Computed properties of Sn3SiGe4C8 (Fmm2)

This crystal was derived from SiC (F-43m) by making a 2 + 2 superlattice of Si and Ge (001) planes, then replacing 75% of the Si by Sn in an ordered pattern.

Method
Structure relaxed by HSE06 in our DFT code. Also run on that structure: G0W0@PBE (VASP). Relaxed separately: r2SCAN (our DFT code).

Computing times, on virtual CPUs of a shared AMD EPYC server
Method | k-points | One run
HSE06 (our DFT code) | 6×6×6 | 80 s on 8 CPUs
r2SCAN (our DFT code) | 6×6×6 | 2.3 min on 1 CPU
r2SCAN+D3(BJ)-ATM (our DFT code) | 6×6×6 | 4.4 min on 2 CPUs
TASK (GPAW) | 6×6×6 | not given
N12-SX (VASP) | 3×3×3 | not given
G0W0@PBE (VASP) | 3×3×3 | not given
evGW@r2SCAN (VASP) | 2×2×2 | not given
One run is the wall time to compute the 16-atom cell from scratch, at fixed geometry with those k-points, plus any analysis of its bands, orbitals and charges, which differs between methods.

The G0W0@PBE gap is rough, as its basis and k-mesh aren't fully converged. The formation energy's elemental references include diamond-cubic C.

Properties
Method | Band gap (eV) | Formation energy (eV/atom) | Volume per atom (Å³) | Harmonic-mean electron mass (m_e)
HSE06 | 2.20 | 0.489 | 13.04 | n/a
G0W0@PBE | 1.95 | n/a | n/a | n/a
r2SCAN | 1.73 | 0.433 | 13.14 | 0.358

In HSE06 the gap is direct in this ordered cell. evGW@r2SCAN tends to overestimate gaps. The self-consistent evGW@r2SCAN in the program VASP gives a band gap of 2.06 eV.

Stability
At 0 K, PBEsol in our DFT code finds no imaginary vibration at the zone centre. In HSE06 it is unstable against its elements.

Structure
The crystal is orthorhombic (Fmm2). Its primitive cell in extended XYZ format, in Å:
16
Lattice="-3.3243 -3.3295 0 3.3243 -3.3295 0 -3.3243 0 9.4271" pbc="T T T"
C -1.662 -3.359 1.138
C 1.662 -3.3 1.138
C -1.662 -3.486 6.032
C -4.986 -3.173 6.032
C 0.028 -4.994 3.354
C -0.028 -1.665 3.354
C -3.467 -1.665 8.332
C -3.182 -4.994 8.332
Ge -3.324 -3.329 0.019
Ge 0 -3.329 0.019
Ge -1.662 -1.665 2.23
Ge -1.662 -4.994 2.277
Sn -3.324 -3.329 4.694
Sn 0 -3.329 4.694
Sn -1.662 -1.665 7.172
Si -1.662 -4.994 7.172